Relaxed structures: SnGe4S3Te2

In SnGe4S3Te2, every Sn atom was replaced by Pt or Pb. Each began in the structure of SnGe4S3Te2, and the atoms and the lattice relaxed within its symmetry.

SnGe4S3Te2 (I4mm), unstable to distortion according to a learned potential, relaxed in r2SCAN:
{"group": "I4mm", "cell": {"a": 4.074, "c": 29.698}, "sites": [["Ge", "2a", 0, 0, 0.198], ["Ge", "2a", 0, 0, 0.5873], ["Ge", "2a", 0, 0, 0.7852], ["Ge", "2a", 0, 0, 0.9954], ["S", "2a", 0, 0, 0.5049], ["S", "2a", 0, 0, 0.7046], ["S", "2a", 0, 0, 0.9145], ["Sn", "2a", 0, 0, 0.4039], ["Te", "2a", 0, 0, 0.1041], ["Te", "2a", 0, 0, 0.3021]]}

SnGe4S3Te2 (I4mm), unstable to distortion according to a learned potential, relaxed in PBEsol:
{"group": "I4mm", "cell": {"a": 4.018, "c": 29.247}, "sites": [["Ge", "2a", 0, 0, 0.199], ["Ge", "2a", 0, 0, 0.589], ["Ge", "2a", 0, 0, 0.7848], ["Ge", "2a", 0, 0, 0.9968], ["S", "2a", 0, 0, 0.5046], ["S", "2a", 0, 0, 0.7023], ["S", "2a", 0, 0, 0.9133], ["Sn", "2a", 0, 0, 0.4054], ["Te", "2a", 0, 0, 0.1032], ["Te", "2a", 0, 0, 0.3014]]}

PtGe4S3Te2 (I4mm), unstable to distortion according to a learned potential, relaxed in PBEsol:
{"group": "I4mm", "cell": {"a": 3.843, "c": 28.796}, "sites": [["Ge", "2a", 0, 0, 0.2072], ["Ge", "2a", 0, 0, 0.5787], ["Ge", "2a", 0, 0, 0.796], ["Ge", "2a", 0, 0, 0.9889], ["Pt", "2a", 0, 0, 0.4036], ["S", "2a", 0, 0, 0.4848], ["S", "2a", 0, 0, 0.7129], ["S", "2a", 0, 0, 0.9051], ["Te", "2a", 0, 0, 0.1095], ["Te", "2a", 0, 0, 0.3135]]}

PbGe4S3Te2 (I4mm), unstable to distortion according to a learned potential, relaxed in PBEsol:
{"group": "I4mm", "cell": {"a": 4.037, "c": 29.705}, "sites": [["Ge", "2a", 0, 0, 0.1977], ["Ge", "2a", 0, 0, 0.5894], ["Ge", "2a", 0, 0, 0.7821], ["Ge", "2a", 0, 0, 0.9992], ["Pb", "2a", 0, 0, 0.4037], ["S", "2a", 0, 0, 0.5068], ["S", "2a", 0, 0, 0.7012], ["S", "2a", 0, 0, 0.9178], ["Te", "2a", 0, 0, 0.1036], ["Te", "2a", 0, 0, 0.2986]]}
